Relaxed structures: Cd

Biaxial strain was applied to pure Cd in the (10-10) plane. Positive strain is tensile. The atoms and the rest of the lattice relaxed, so that the only stress is the imposed one.

Cd (P63/mmc), relaxed in RPBE+D3 (VASP):
{"group": "P6_3/mmc", "cell": {"a": 3.073, "c": 5.736}, "sites": [["Cd", "2c", "1/3", "2/3", 0.25]]}

Cd (P63/mmc), relaxed in PBE (SIESTA):
{"group": "P6_3/mmc", "cell": {"a": 3.04, "c": 5.49}, "sites": [["Cd", "2c", "1/3", "2/3", 0.25]]}

Cd (P63/mmc), -1.5% biaxial strain in the (10-10) plane, relaxed in PBEsol (our DFT code) (doubtful):
{"group": "Cmcm", "cell": {"a": 2.921, "b": 5.176, "c": 5.402}, "sites": [["Cd", "4c", 0, 0.3318, 0.75]]}

Cd (P63/mmc), -1.5% biaxial strain in the (10-10) plane, relaxed in RPBE+D3 (VASP):
{"group": "Cmcm", "cell": {"a": 3.027, "b": 5.427, "c": 5.65}, "sites": [["Cd", "4c", 0, 0.3292, 0.75]]}

Cd (P63/mmc), -1.5% biaxial strain in the (10-10) plane, relaxed in r2SCAN (our DFT code):
{"group": "Cmcm", "cell": {"a": 2.94, "b": 5.218, "c": 5.555}, "sites": [["Cd", "4c", 0, 0.3314, 0.75]]}

Cd (P63/mmc), -1.5% biaxial strain in the (10-10) plane, relaxed in PBE (SIESTA):
{"group": "Cmcm", "cell": {"a": 2.994, "b": 5.32, "c": 5.407}, "sites": [["Cd", "4c", 0, 0.3305, 0.75]]}

Cd (P63/mmc), -0.75% biaxial strain in the (10-10) plane, relaxed in PBEsol (our DFT code):
{"group": "Cmcm", "cell": {"a": 2.943, "b": 5.156, "c": 5.444}, "sites": [["Cd", "4c", 0, 0.3327, 0.75]]}

Cd (P63/mmc), -0.75% biaxial strain in the (10-10) plane, relaxed in RPBE+D3 (VASP):
{"group": "Cmcm", "cell": {"a": 3.05, "b": 5.371, "c": 5.693}, "sites": [["Cd", "4c", 0, 0.332, 0.75]]}

Cd (P63/mmc), -0.75% biaxial strain in the (10-10) plane, relaxed in r2SCAN (our DFT code):
{"group": "Cmcm", "cell": {"a": 2.963, "b": 5.195, "c": 5.597}, "sites": [["Cd", "4c", 0, 0.3324, 0.75]]}

Cd (P63/mmc), -0.75% biaxial strain in the (10-10) plane, relaxed in PBE (SIESTA):
{"group": "Cmcm", "cell": {"a": 3.017, "b": 5.294, "c": 5.448}, "sites": [["Cd", "4c", 0, 0.3318, 0.75]]}

Cd (P63/mmc), +0.75% biaxial strain in the (10-10) plane, relaxed in PBEsol (our DFT code):
{"group": "Cmcm", "cell": {"a": 2.988, "b": 5.118, "c": 5.526}, "sites": [["Cd", "4c", 0, 0.3342, 0.75]]}

Cd (P63/mmc), +0.75% biaxial strain in the (10-10) plane, relaxed in RPBE+D3 (VASP):
{"group": "Cmcm", "cell": {"a": 3.096, "b": 5.308, "c": 5.779}, "sites": [["Cd", "4c", 0, 0.3338, 0.75]]}

Cd (P63/mmc), +0.75% biaxial strain in the (10-10) plane, relaxed in r2SCAN (our DFT code):
{"group": "Cmcm", "cell": {"a": 3.008, "b": 5.148, "c": 5.681}, "sites": [["Cd", "4c", 0, 0.3344, 0.75]]}

Cd (P63/mmc), +0.75% biaxial strain in the (10-10) plane, relaxed in PBE (SIESTA):
{"group": "Cmcm", "cell": {"a": 3.062, "b": 5.246, "c": 5.531}, "sites": [["Cd", "4c", 0, 0.3343, 0.75]]}

Cd (P63/mmc), +1.5% biaxial strain in the (10-10) plane, relaxed in PBEsol (our DFT code):
{"group": "Cmcm", "cell": {"a": 3.01, "b": 5.096, "c": 5.567}, "sites": [["Cd", "4c", 0, 0.3351, 0.75]]}

Cd (P63/mmc), +1.5% biaxial strain in the (10-10) plane, relaxed in RPBE+D3 (VASP):
{"group": "Cmcm", "cell": {"a": 3.119, "b": 5.291, "c": 5.822}, "sites": [["Cd", "4c", 0, 0.3345, 0.75]]}

Cd (P63/mmc), +1.5% biaxial strain in the (10-10) plane, relaxed in r2SCAN (our DFT code):
{"group": "Cmcm", "cell": {"a": 3.03, "b": 5.128, "c": 5.724}, "sites": [["Cd", "4c", 0, 0.3356, 0.75]]}

Cd (P63/mmc), +1.5% biaxial strain in the (10-10) plane, relaxed in PBE (SIESTA):
{"group": "Cmcm", "cell": {"a": 3.085, "b": 5.23, "c": 5.572}, "sites": [["Cd", "4c", 0, 0.3361, 0.75]]}

Cd (P63/mmc), +1.5% biaxial strain in the (10-10) plane, other dimensions held, relaxed in PBEsol (our DFT code):
{"group": "Cmcm", "cell": {"a": 3.01, "b": 5.136, "c": 5.567}, "sites": [["Cd", "4c", 0, 0.3339, 0.75]]}

Cd (P63/mmc), +1.5% biaxial strain in the (10-10) plane, other dimensions held, relaxed in RPBE+D3 (VASP):
{"group": "Cmcm", "cell": {"a": 3.119, "b": 5.323, "c": 5.822}, "sites": [["Cd", "4c", 0, 0.3341, 0.75]]}

Cd (P63/mmc), +1.5% biaxial strain in the (10-10) plane, other dimensions held, relaxed in r2SCAN (our DFT code):
{"group": "Cmcm", "cell": {"a": 3.03, "b": 5.17, "c": 5.724}, "sites": [["Cd", "4c", 0, 0.3344, 0.75]]}

Cd (P63/mmc), +1.5% biaxial strain in the (10-10) plane, other dimensions held, relaxed in PBE (SIESTA):
{"group": "Cmcm", "cell": {"a": 3.085, "b": 5.265, "c": 5.572}, "sites": [["Cd", "4c", 0, 0.3346, 0.75]]}
